Computed properties of NaScIn2Cl6 (R3)

The starting structure is a calculated one from the Alexandria database (agm004940095).

Our DFT code relaxed the cell in r2SCAN, with our DFT code's soft PAW datasets, plane waves to 500 eV, Gaussian smearing of 0.02 eV. That geometry also served for G0W0@HSE06 (VASP). A copy was also relaxed with PBEsol (our DFT code).

Computing times, on virtual CPUs of a shared AMD EPYC server
Method | k-points | One run
r2SCAN (our DFT code) | 4×4×4 | 37 s on 1 CPU
PBEsol (our DFT code) | 4×4×4 | 22 s on 1 CPU
r2SCAN+SOC (our DFT code) | 4×4×4 | 41 s on 2 CPUs
DD-PBE0 (VASP) | 2×2×2 | not given
HSE06 (our DFT code) | 2×2×2 | 38 s on 1 CPU
G0W0@HSE06 (VASP) | 2×2×2 | not given
evGW@r2SCAN (VASP) | 2×2×2 | not given
One run is the wall time to compute the 10-atom cell from scratch, at fixed geometry with those k-points, plus any analysis of its bands, orbitals and charges, which differs between methods. One run of DD-PBE0 (VASP) leaves out the run for its permittivity. Semilocal runs correct the energies, forces and stresses of HSE06 (our DFT code) for a coarse k-mesh, and a single run's time leaves them out.

The G0W0@HSE06 gap is rough, as its basis and k-mesh aren't fully converged.

Trigonal, R3 (No. 146, hexagonal axes), with a = 7.336 Å, c = 17.639 Å
Na 3a (0, 0, 0.0003)
Cl 9b (0.0136, 0.4483, 0.2409), 9b (0.2454, 0.3614, 0.0786)
Sc 3a (0, 0, 0.4976)
In 3a (0, 0, 0.2705), 3a (0, 0, 0.7696)

Na has 6 Cl at 2.72 to 2.78 Å; Sc has 6 Cl at 2.48 to 2.50 Å; In has 6 Cl at 3.19 to 3.31 Å.

Property | r2SCAN | G0W0@HSE06 | PBEsol
Band gap (eV) | 3.30 | 5.89 | 2.85
Formation energy (eV/atom) | −1.803 | n/a | −1.580
Volume per atom (Å³) | 27.40 | n/a | 26.70
Mean static permittivity | n/a | n/a | 18.0
Bulk modulus (GPa) | n/a | n/a | 18
Mean electronic permittivity | 3.63 | n/a | 3.97

In r2SCAN the gap is indirect; the valence edge is mainly In s and Cl p; the conduction edge is mainly Sc d. evGW@r2SCAN tends to overestimate gaps. The self-consistent evGW@r2SCAN in the program VASP gives a band gap of 6.51 eV.

At 0 K, r2SCAN finds a vibration that is very soft or unstable, though PBEsol finds no imaginary vibration at the zone centre. Rev-vdW-DF2 in the program VASP and local-orbital optB88-vdW in the program SIESTA relax the crystal into a higher symmetry, or very nearly so.